Relaxed structures: SrMoO4

In SrMoO4, one Sr atom in 4 was replaced by Rh, Re or Ir. All runs used one cell of 24 atoms, in which the atoms and the lattice relaxed.

Rh substituting for Sr in SrMoO4 (I41/a), 1 in 4, spin-polarized, relaxed in HSE06:
24
Lattice="-2.6486 -2.483 -6.0472 2.784 2.8647 -6.2782 5.2842 -5.2017 0.1059" pbc="T T T"
O 1.826 -0.164 -10.42
O 3.957 -4.188 -10.081
Rh -0.154 -2.581 -8.533
O 3.504 -0.936 -8.275
O 1.99 1.545 -8.275
O 3.472 -6.328 -8.22
O 1.761 -3.758 -8.193
O 4.451 -3.775 -7.256
O 0.697 -1.23 -7.325
Mo 5.202 -5.072 -6.31
Sr 2.712 2.768 -6.182
Sr 2.7 -2.273 -6.08
Mo 0.045 -5.054 -5.901
O 1.229 0.789 -5.516
O 4.002 -5.746 -5.237
O 4.251 -0.471 -5.182
O 1.365 -4.286 -5.001
O 4.17 -3.211 -4.088
O 1.549 -1.545 -3.68
Mo 5.36 -2.477 -3.059
Sr 2.665 -5.119 -2.959
Mo 0.153 -2.441 -2.959
O 3.418 -3.828 -0.855
O 1.859 -1.356 -0.841

Rh substituting for Sr in SrMoO4 (I41/a), 1 in 4, spin-polarized, relaxed in PBEsol:
24
Lattice="-2.631 -2.4568 -5.9313 2.7452 2.8545 -6.1574 5.2283 -5.1646 0.1203" pbc="T T T"
O 1.786 -0.22 -10.276
O 3.915 -4.109 -9.898
Mo 2.687 -4.9 -8.895
Rh -0.152 -2.557 -8.36
O 3.458 -0.947 -8.082
O 1.909 1.513 -8.112
O 3.461 -6.325 -8.042
O 1.659 -3.685 -8.023
O 0.696 -1.211 -7.189
O 4.307 -3.755 -7.149
Mo 5.128 -5.013 -6.162
Sr 2.679 2.776 -6.09
Sr 2.662 -2.226 -5.945
Mo 0.035 -4.985 -5.749
O 1.224 0.834 -5.39
O 3.948 -5.724 -5.061
O 4.184 -0.468 -5.021
O 1.377 -4.188 -4.864
O 4.136 -3.189 -4.02
O 1.552 -1.518 -3.626
Sr 2.647 -5.066 -2.887
Mo 0.148 -2.449 -2.922
O 1.811 -1.351 -0.863
O 3.409 -3.785 -0.839

Rh substituting for Sr in SrMoO4 (I41/a), 1 in 4, spin-polarized, relaxed in r2SCAN:
24
Lattice="-2.6631 -2.4786 -5.9655 2.7552 2.8514 -6.1707 5.2836 -5.1967 0.1191" pbc="T T T"
Mo 2.779 -2.177 -11.955
O 1.766 -0.248 -10.282
O 3.936 -4.164 -9.938
Mo 2.683 -4.952 -8.964
Rh -0.174 -2.573 -8.439
O 3.444 -6.35 -8.08
O 1.707 -3.741 -8.057
O 3.473 -0.967 -8.114
O 1.931 1.504 -8.14
O 0.679 -1.216 -7.235
O 4.401 -3.774 -7.137
Mo 5.194 -5.054 -6.176
Sr 2.693 2.778 -6.103
Sr 2.671 -2.258 -5.978
O 1.242 0.8 -5.393
O 4.004 -5.769 -5.09
O 4.215 -0.484 -5.029
O 1.364 -4.238 -4.897
O 4.159 -3.218 -4.048
O 1.537 -1.55 -3.659
Sr 2.674 -5.106 -2.905
Mo 0.137 -2.472 -2.937
O 1.842 -1.362 -0.852
O 3.421 -3.81 -0.834

Re substituting for Sr in SrMoO4 (I41/a), 1 in 4, spin-polarized, relaxed in PBEsol:
24
Lattice="-2.7177 -2.9131 -5.7851 3.13 2.4067 -5.7422 5.2001 -4.6685 -0.4207" pbc="T T T"
O 3.938 -4.266 -10.326
O 1.22 -1.103 -9.189
Sr 5.601 -2.68 -8.95
Mo 2.856 -0.232 -8.839
O 1.574 -3.653 -8.351
O 3.688 -5.829 -8.321
Re 0.013 -2.333 -8.149
O 3.619 -1.609 -8.023
O 2.454 0.913 -7.568
O 5.082 -3.747 -6.733
O 0.719 -1.535 -6.521
Sr 2.849 -2.65 -6.017
Sr 3.11 2.252 -5.666
O 1.258 -4.353 -5.3
O 4.403 -0.777 -5.234
Mo 0.341 -0.31 -5.116
O 4.034 -6.026 -5.02
O 4.408 -3.494 -4.262
O 1.884 0.291 -4.202
O 1.173 -2.079 -4.004
Mo 5.2 -1.972 -3.566
O 3.461 -3.45 -1.558
O 2.036 -0.965 -1.298
Mo 2.723 -2.402 -0.334

Re substituting for Sr in SrMoO4 (I41/a), 1 in 4, spin-polarized, relaxed in r2SCAN:
24
Lattice="-2.7441 -2.9286 -5.8169 3.0667 2.4203 -5.7301 5.2395 -4.7772 -0.3755" pbc="T T T"
O 3.882 -4.361 -10.262
O 1.193 -1.158 -9.256
Sr 5.545 -2.747 -8.931
Mo 2.791 -0.239 -8.823
O 1.641 -3.713 -8.288
O 3.643 -6.053 -8.222
Re -0.004 -2.389 -8.2
O 3.591 -1.571 -7.983
O 2.355 0.922 -7.581
O 4.997 -3.897 -6.76
O 0.724 -1.571 -6.567
Sr 2.814 -2.697 -5.997
Sr 3.062 2.331 -5.684
O 1.207 -4.434 -5.267
O 4.367 -0.781 -5.221
Mo 0.299 -0.291 -5.181
O 4.064 -6.135 -4.967
O 4.41 -3.552 -4.255
O 1.838 0.292 -4.252
O 1.15 -2.088 -4.004
Mo 5.211 -2.108 -3.453
O 3.47 -3.492 -1.52
O 1.998 -1.019 -1.261
Mo 2.717 -2.442 -0.313

Ir substituting for Sr in SrMoO4 (I41/a), 1 in 4, spin-polarized, relaxed in HSE06:
24
Lattice="-2.9195 -2.7032 -6.0502 2.6758 2.7507 -5.96 5.4842 -5.342 0.1347" pbc="T T T"
Mo 2.561 -2.652 -11.794
O 3.721 -4.625 -9.931
O 0.992 -0.623 -9.906
Ir 0.991 -2.302 -8.925
Mo 2.491 -0.038 -8.9
O 1.657 -3.948 -8.005
O 1.833 1.321 -8.007
O 3.09 -6.465 -7.886
O 3.461 -1.059 -7.816
O 0.603 -1.334 -7.194
O 4.485 -4.06 -6.972
Mo 5.252 -5.38 -6.085
Sr 2.642 2.666 -5.999
Sr 2.626 -2.569 -5.871
O 1.003 0.667 -5.257
O 4.027 -6.114 -5.068
O 1.276 -4.701 -5.017
O 4.193 -0.602 -4.615
O 0.934 -2.159 -4.076
O 4.086 -3.391 -3.864
Sr 2.672 -5.354 -2.939
Mo 5.344 -2.607 -2.917
O 3.371 -4.005 -0.809
O 2.033 -1.451 -0.672

Ir substituting for Sr in SrMoO4 (I41/a), 1 in 4, spin-polarized, relaxed in PBEsol:
24
Lattice="-2.9182 -2.6839 -5.9826 2.6436 2.7174 -5.8724 5.457 -5.2959 0.1417" pbc="T T T"
Mo 2.576 -2.666 -11.56
O 3.62 -4.505 -9.872
O 0.805 -0.592 -9.725
Ir 1.03 -2.279 -8.825
Mo 2.425 -0.049 -8.797
O 1.59 -3.948 -7.89
O 1.766 1.316 -7.87
O 3.119 -6.447 -7.789
O 3.456 -1.04 -7.718
O 0.655 -1.362 -7.104
O 4.418 -4.041 -6.904
O -0.858 -4.108 -6.549
Mo 5.221 -5.35 -6.004
Sr 2.603 2.629 -5.918
Sr 2.627 -2.555 -5.799
O 0.965 0.696 -5.143
O 3.988 -6.097 -4.99
O 1.385 -4.66 -4.967
O 4.082 -0.617 -4.522
O 0.858 -2.141 -4.13
O 4.038 -3.399 -3.823
Sr 2.648 -5.313 -2.899
Mo 5.308 -2.607 -2.872
O 3.375 -3.983 -0.804

Ir substituting for Sr in SrMoO4 (I41/a), 1 in 4, spin-polarized, relaxed in r2SCAN:
24
Lattice="-2.8847 -2.6859 -6.0022 2.6571 2.7354 -5.9201 5.4655 -5.3448 0.1276" pbc="T T T"
Mo 2.565 -2.636 -11.741
O 3.73 -4.584 -9.88
O 0.957 -0.641 -9.845
Ir 1.01 -2.311 -8.862
Mo 2.477 -0.049 -8.826
O 1.66 -3.966 -7.936
O 1.775 1.302 -7.925
O 3.18 -6.488 -7.827
O 3.478 -1.052 -7.73
O 0.632 -1.356 -7.128
O 4.449 -4.061 -6.926
Mo 5.238 -5.388 -6.038
Sr 2.612 2.654 -5.967
Sr 2.631 -2.557 -5.82
O 1.005 0.676 -5.182
O 4.01 -6.133 -5.011
O 1.291 -4.655 -4.98
O 4.146 -0.619 -4.61
O 0.935 -2.122 -4.048
O 4.086 -3.425 -3.853
Sr 2.657 -5.357 -2.925
Mo 5.348 -2.64 -2.892
O 3.403 -3.986 -0.852
O 2.022 -1.417 -0.71
